Relaxed structures: K3SiH7

In K3SiH7, every K atom was replaced by Na or Rb. Each began in the structure of K3SiH7, and the atoms and the lattice relaxed within its symmetry.

K3SiH7 (P4/mbm), relaxed in PBEsol (GPAW):
{"group": "P4/mbm", "cell": {"a": 7.336, "c": 5.436}, "sites": [["H", "2b", 0, 0, 0.5], ["H", "4g", 0.1559, 0.3441, 0], ["H", "8k", 0.1097, 0.6097, 0.2127], ["K", "2a", 0, 0, 0], ["K", "4h", 0.1777, 0.3223, 0.5], ["Si", "2d", 0, 0.5, 0]]}

Na3SiH7 (P4/mbm), unstable to distortion according to a learned potential, relaxed in PBEsol (GPAW):
{"group": "P4/mbm", "cell": {"a": 6.766, "c": 4.88}, "sites": [["H", "2b", 0, 0, 0.5], ["H", "4g", 0.1694, 0.3306, 0], ["H", "8k", 0.1176, 0.6176, 0.2357], ["Na", "2a", 0, 0, 0], ["Na", "4h", 0.1818, 0.3182, 0.5], ["Si", "2d", 0, 0.5, 0]]}

Rb3SiH7 (P4/mbm), relaxed in PBEsol (GPAW):
{"group": "P4/mbm", "cell": {"a": 7.651, "c": 5.711}, "sites": [["H", "2b", 0, 0, 0.5], ["H", "4g", 0.1496, 0.3504, 0], ["H", "8k", 0.1056, 0.6056, 0.2028], ["Rb", "2a", 0, 0, 0], ["Rb", "4h", 0.1775, 0.3225, 0.5], ["Si", "2d", 0, 0.5, 0]]}

Rb3SiH7 (P4/mbm), held on the lattice of K3SiH7, relaxed in r2SCAN (VASP):
{"group": "P4/mbm", "cell": {"a": 7.448, "c": 5.488}, "sites": [["H", "2b", 0, 0, 0.5], ["H", "4g", 0.1509, 0.3492, 0], ["H", "8k", 0.1067, 0.6067, 0.206], ["Rb", "2a", 0, 0, 0], ["Rb", "4h", 0.1824, 0.3176, 0.5], ["Si", "2d", 0, 0.5, 0]]}

Rb3SiH7 (P4/mbm), held on the lattice of K3SiH7, relaxed in PBEsol (GPAW):
{"group": "P4/mbm", "cell": {"a": 7.336, "c": 5.436}, "sites": [["H", "2b", 0, 0, 0.5], ["H", "4g", 0.155, 0.345, 0], ["H", "8k", 0.1094, 0.6094, 0.2097], ["Rb", "2a", 0, 0, 0], ["Rb", "4h", 0.1809, 0.3191, 0.5], ["Si", "2d", 0, 0.5, 0]]}
